Relaxed structures: Ge7Si3

Biaxial strain was applied to Ge7Si3 in the (11-20) plane. Positive strain is tensile. Indices refer to the conventional cell of the ordered crystal (R3m). On the cubic axes of the simpler crystal in which Si and Ge aren't told apart, (11-20) is of the type {110}. The atoms and the rest of the lattice relaxed, so that the only stress is the imposed one.

Ge7Si3 (R3m), relaxed in r2SCAN:
{"group": "R3m", "cell": {"a": 3.959, "c": 48.438}, "sites": [["Ge", "3a", 0, 0, 0.0492], ["Ge", "3a", 0, 0, 0.3998], ["Ge", "3a", 0, 0, 0.4504], ["Ge", "3a", 0, 0, 0.5994], ["Ge", "3a", 0, 0, 0.801], ["Ge", "3a", 0, 0, 0.8517], ["Ge", "3a", 0, 0, 0.9985], ["Si", "3a", 0, 0, 0.2012], ["Si", "3a", 0, 0, 0.2497], ["Si", "3a", 0, 0, 0.649]]}

Ge7Si3 (R3m), relaxed in HSEsol:
{"group": "R3m", "cell": {"a": 3.934, "c": 48.147}, "sites": [["Ge", "3a", 0, 0, 0.0015], ["Ge", "3a", 0, 0, 0.1483], ["Ge", "3a", 0, 0, 0.199], ["Ge", "3a", 0, 0, 0.4006], ["Ge", "3a", 0, 0, 0.5496], ["Ge", "3a", 0, 0, 0.6002], ["Ge", "3a", 0, 0, 0.9508], ["Si", "3a", 0, 0, 0.351], ["Si", "3a", 0, 0, 0.7502], ["Si", "3a", 0, 0, 0.7988]]}

Ge7Si3 (R3m), relaxed in HSE06:
{"group": "R3m", "cell": {"a": 3.964, "c": 48.528}, "sites": [["Ge", "3a", 0, 0, 0.0492], ["Ge", "3a", 0, 0, 0.3998], ["Ge", "3a", 0, 0, 0.4504], ["Ge", "3a", 0, 0, 0.5993], ["Ge", "3a", 0, 0, 0.8011], ["Ge", "3a", 0, 0, 0.8518], ["Ge", "3a", 0, 0, 0.9984], ["Si", "3a", 0, 0, 0.2013], ["Si", "3a", 0, 0, 0.2497], ["Si", "3a", 0, 0, 0.6489]]}

Ge7Si3 (R3m), +0.8% biaxial strain in the (11-20) plane, relaxed in r2SCAN:
{"group": "Cm", "cell": {"a": 6.911, "b": 3.946, "c": 16.438, "beta": 98.06}, "sites": [["Ge", "2a", 0.0496, 0, 0.1475], ["Ge", "2a", 0.0989, 0.5, 0.7982], ["Ge", "2a", 0.3006, 0.5, 0.4032], ["Ge", "2a", 0.3523, 0.5, 0.5551], ["Ge", "2a", 0.3994, 0, 0.1995], ["Ge", "2a", 0.4509, 0, 0.3512], ["Ge", "2a", 0.4979, 0.5, 0.9955], ["Si", "2a", 0.1492, 0.5, 0.9468], ["Si", "2a", 0.2011, 0, 0.6039], ["Si", "2a", 0.25, 0, 0.7491]]}

Ge7Si3 (R3m), +0.8% biaxial strain in the (11-20) plane, relaxed in PBEsol:
{"group": "Cm", "cell": {"a": 6.908, "b": 3.943, "c": 16.422, "beta": 98.06}, "sites": [["Ge", "2a", 0.0496, 0, 0.1473], ["Ge", "2a", 0.0988, 0.5, 0.7981], ["Ge", "2a", 0.3007, 0.5, 0.4034], ["Ge", "2a", 0.3525, 0.5, 0.5554], ["Ge", "2a", 0.3993, 0, 0.1995], ["Ge", "2a", 0.451, 0, 0.3512], ["Ge", "2a", 0.4978, 0.5, 0.9952], ["Si", "2a", 0.1492, 0.5, 0.9467], ["Si", "2a", 0.2011, 0, 0.6041], ["Si", "2a", 0.2501, 0, 0.7491]]}

Ge7Si3 (R3m), +0.8% biaxial strain in the (11-20) plane, relaxed in HSEsol:
{"group": "Cm", "cell": {"a": 6.869, "b": 3.921, "c": 16.338, "beta": 98.06}, "sites": [["Ge", "2a", 0.0497, 0, 0.1476], ["Ge", "2a", 0.0989, 0.5, 0.7983], ["Ge", "2a", 0.3006, 0.5, 0.4031], ["Ge", "2a", 0.3522, 0.5, 0.5549], ["Ge", "2a", 0.3994, 0, 0.1996], ["Ge", "2a", 0.4509, 0, 0.3511], ["Ge", "2a", 0.498, 0.5, 0.9957], ["Si", "2a", 0.1493, 0.5, 0.947], ["Si", "2a", 0.201, 0, 0.6037], ["Si", "2a", 0.2501, 0, 0.7491]]}

Ge7Si3 (R3m), +0.8% biaxial strain in the (11-20) plane, relaxed in HSE06:
{"group": "Cm", "cell": {"a": 6.92, "b": 3.951, "c": 16.468, "beta": 98.05}, "sites": [["Ge", "2a", 0.0496, 0, 0.1474], ["Ge", "2a", 0.0989, 0.5, 0.7981], ["Ge", "2a", 0.3007, 0.5, 0.4033], ["Ge", "2a", 0.3523, 0.5, 0.5553], ["Ge", "2a", 0.3994, 0, 0.1995], ["Ge", "2a", 0.4509, 0, 0.3512], ["Ge", "2a", 0.4979, 0.5, 0.9954], ["Si", "2a", 0.1492, 0.5, 0.9467], ["Si", "2a", 0.2011, 0, 0.6041], ["Si", "2a", 0.25, 0, 0.749]]}

Ge7Si3 (R3m), +1.6% biaxial strain in the (11-20) plane, relaxed in r2SCAN:
{"group": "Cm", "cell": {"a": 6.966, "b": 3.935, "c": 16.568, "beta": 98.06}, "sites": [["Ge", "2a", 0.05, 0, 0.1474], ["Ge", "2a", 0.0985, 0.5, 0.7983], ["Ge", "2a", 0.3003, 0.5, 0.4033], ["Ge", "2a", 0.3528, 0.5, 0.5551], ["Ge", "2a", 0.399, 0, 0.1996], ["Ge", "2a", 0.4513, 0, 0.3511], ["Ge", "2a", 0.4975, 0.5, 0.9955], ["Si", "2a", 0.1494, 0.5, 0.9467], ["Si", "2a", 0.2009, 0, 0.6041], ["Si", "2a", 0.2503, 0, 0.7489]]}

Ge7Si3 (R3m), +1.6% biaxial strain in the (11-20) plane, relaxed in PBEsol:
{"group": "Cm", "cell": {"a": 6.963, "b": 3.93, "c": 16.552, "beta": 98.06}, "sites": [["Ge", "2a", 0.05, 0, 0.1472], ["Ge", "2a", 0.0984, 0.5, 0.7982], ["Ge", "2a", 0.3003, 0.5, 0.4035], ["Ge", "2a", 0.353, 0.5, 0.5553], ["Ge", "2a", 0.3989, 0, 0.1996], ["Ge", "2a", 0.4514, 0, 0.3511], ["Ge", "2a", 0.4973, 0.5, 0.9953], ["Si", "2a", 0.1494, 0.5, 0.9465], ["Si", "2a", 0.201, 0, 0.6043], ["Si", "2a", 0.2503, 0, 0.749]]}

Ge7Si3 (R3m), +1.6% biaxial strain in the (11-20) plane, relaxed in HSEsol:
{"group": "Cm", "cell": {"a": 6.924, "b": 3.908, "c": 16.467, "beta": 98.06}, "sites": [["Ge", "2a", 0.0501, 0, 0.1474], ["Ge", "2a", 0.0985, 0.5, 0.7984], ["Ge", "2a", 0.3002, 0.5, 0.4032], ["Ge", "2a", 0.3527, 0.5, 0.5548], ["Ge", "2a", 0.399, 0, 0.1997], ["Ge", "2a", 0.4513, 0, 0.351], ["Ge", "2a", 0.4975, 0.5, 0.9958], ["Si", "2a", 0.1495, 0.5, 0.9468], ["Si", "2a", 0.2008, 0, 0.6039], ["Si", "2a", 0.2504, 0, 0.749]]}

Ge7Si3 (R3m), +1.6% biaxial strain in the (11-20) plane, relaxed in HSE06:
{"group": "Cm", "cell": {"a": 6.975, "b": 3.939, "c": 16.599, "beta": 98.05}, "sites": [["Ge", "2a", 0.05, 0, 0.1472], ["Ge", "2a", 0.0985, 0.5, 0.7982], ["Ge", "2a", 0.3003, 0.5, 0.4035], ["Ge", "2a", 0.3528, 0.5, 0.5552], ["Ge", "2a", 0.399, 0, 0.1996], ["Ge", "2a", 0.4513, 0, 0.3511], ["Ge", "2a", 0.4975, 0.5, 0.9954], ["Si", "2a", 0.1494, 0.5, 0.9465], ["Si", "2a", 0.2009, 0, 0.6043], ["Si", "2a", 0.2503, 0, 0.7489]]}

Ge7Si3 (R3m), +2.4% biaxial strain in the (11-20) plane, relaxed in r2SCAN:
{"group": "Cm", "cell": {"a": 7.021, "b": 3.924, "c": 16.698, "beta": 98.06}, "sites": [["Ge", "2a", 0.0503, 0, 0.1473], ["Ge", "2a", 0.0982, 0.5, 0.7984], ["Ge", "2a", 0.3, 0.5, 0.4034], ["Ge", "2a", 0.3532, 0.5, 0.555], ["Ge", "2a", 0.3987, 0, 0.1997], ["Ge", "2a", 0.4517, 0, 0.351], ["Ge", "2a", 0.4971, 0.5, 0.9955], ["Si", "2a", 0.1495, 0.5, 0.9465], ["Si", "2a", 0.2008, 0, 0.6043], ["Si", "2a", 0.2505, 0, 0.7488]]}

Ge7Si3 (R3m), +2.4% biaxial strain in the (11-20) plane, relaxed in PBEsol:
{"group": "Cm", "cell": {"a": 7.018, "b": 3.917, "c": 16.683, "beta": 98.06}, "sites": [["Ge", "2a", 0.0504, 0, 0.147], ["Ge", "2a", 0.0979, 0.5, 0.7983], ["Ge", "2a", 0.3, 0.5, 0.4037], ["Ge", "2a", 0.3535, 0.5, 0.5553], ["Ge", "2a", 0.3984, 0, 0.1997], ["Ge", "2a", 0.452, 0, 0.351], ["Ge", "2a", 0.4968, 0.5, 0.9953], ["Si", "2a", 0.1495, 0.5, 0.9463], ["Si", "2a", 0.2008, 0, 0.6045], ["Si", "2a", 0.2506, 0, 0.7488]]}

Ge7Si3 (R3m), +2.4% biaxial strain in the (11-20) plane, relaxed in HSEsol:
{"group": "Cm", "cell": {"a": 6.978, "b": 3.897, "c": 16.597, "beta": 98.06}, "sites": [["Ge", "2a", 0.0505, 0, 0.1473], ["Ge", "2a", 0.0981, 0.5, 0.7985], ["Ge", "2a", 0.2999, 0.5, 0.4033], ["Ge", "2a", 0.3532, 0.5, 0.5547], ["Ge", "2a", 0.3986, 0, 0.1998], ["Ge", "2a", 0.4517, 0, 0.3509], ["Ge", "2a", 0.4972, 0.5, 0.9959], ["Si", "2a", 0.1498, 0.5, 0.9466], ["Si", "2a", 0.2006, 0, 0.6041], ["Si", "2a", 0.2506, 0, 0.7488]]}

Ge7Si3 (R3m), +2.4% biaxial strain in the (11-20) plane, relaxed in HSE06:
{"group": "Cm", "cell": {"a": 7.03, "b": 3.929, "c": 16.729, "beta": 98.05}, "sites": [["Ge", "2a", 0.0503, 0, 0.1471], ["Ge", "2a", 0.0981, 0.5, 0.7983], ["Ge", "2a", 0.3, 0.5, 0.4036], ["Ge", "2a", 0.3532, 0.5, 0.5552], ["Ge", "2a", 0.3987, 0, 0.1997], ["Ge", "2a", 0.4517, 0, 0.351], ["Ge", "2a", 0.4971, 0.5, 0.9955], ["Si", "2a", 0.1496, 0.5, 0.9463], ["Si", "2a", 0.2007, 0, 0.6045], ["Si", "2a", 0.2505, 0, 0.7487]]}

Ge7Si3 (R3m), +2.4% biaxial strain in the (11-20) plane, other dimensions held, relaxed in r2SCAN:
{"group": "Cm", "cell": {"a": 7.021, "b": 3.959, "c": 16.698, "beta": 98.06}, "sites": [["Ge", "2a", 0.05, 0, 0.1474], ["Ge", "2a", 0.0985, 0.5, 0.7983], ["Ge", "2a", 0.3003, 0.5, 0.4033], ["Ge", "2a", 0.3528, 0.5, 0.5552], ["Ge", "2a", 0.399, 0, 0.1996], ["Ge", "2a", 0.4513, 0, 0.3512], ["Ge", "2a", 0.4975, 0.5, 0.9954], ["Si", "2a", 0.1493, 0.5, 0.9465], ["Si", "2a", 0.201, 0, 0.6042], ["Si", "2a", 0.2502, 0, 0.7489]]}

Ge7Si3 (R3m), +2.4% biaxial strain in the (11-20) plane, other dimensions held, relaxed in PBEsol:
{"group": "Cm", "cell": {"a": 7.018, "b": 3.957, "c": 16.683, "beta": 98.06}, "sites": [["Ge", "2a", 0.05, 0, 0.1472], ["Ge", "2a", 0.0984, 0.5, 0.7981], ["Ge", "2a", 0.3003, 0.5, 0.4035], ["Ge", "2a", 0.353, 0.5, 0.5554], ["Ge", "2a", 0.3989, 0, 0.1996], ["Ge", "2a", 0.4514, 0, 0.3512], ["Ge", "2a", 0.4973, 0.5, 0.9952], ["Si", "2a", 0.1493, 0.5, 0.9464], ["Si", "2a", 0.201, 0, 0.6044], ["Si", "2a", 0.2503, 0, 0.7489]]}

Ge7Si3 (R3m), +2.4% biaxial strain in the (11-20) plane, other dimensions held, relaxed in HSEsol:
{"group": "Cm", "cell": {"a": 6.978, "b": 3.934, "c": 16.597, "beta": 98.06}, "sites": [["Ge", "2a", 0.0501, 0, 0.1475], ["Ge", "2a", 0.0985, 0.5, 0.7984], ["Ge", "2a", 0.3002, 0.5, 0.4032], ["Ge", "2a", 0.3527, 0.5, 0.5549], ["Ge", "2a", 0.399, 0, 0.1997], ["Ge", "2a", 0.4513, 0, 0.351], ["Ge", "2a", 0.4976, 0.5, 0.9957], ["Si", "2a", 0.1495, 0.5, 0.9467], ["Si", "2a", 0.2008, 0, 0.604], ["Si", "2a", 0.2503, 0, 0.7489]]}

Ge7Si3 (R3m), +2.4% biaxial strain in the (11-20) plane, other dimensions held, relaxed in HSE06:
{"group": "Cm", "cell": {"a": 7.03, "b": 3.964, "c": 16.729, "beta": 98.05}, "sites": [["Ge", "2a", 0.05, 0, 0.1472], ["Ge", "2a", 0.0985, 0.5, 0.7982], ["Ge", "2a", 0.3003, 0.5, 0.4035], ["Ge", "2a", 0.3528, 0.5, 0.5553], ["Ge", "2a", 0.399, 0, 0.1996], ["Ge", "2a", 0.4513, 0, 0.3512], ["Ge", "2a", 0.4975, 0.5, 0.9954], ["Si", "2a", 0.1494, 0.5, 0.9464], ["Si", "2a", 0.2009, 0, 0.6044], ["Si", "2a", 0.2503, 0, 0.7488]]}
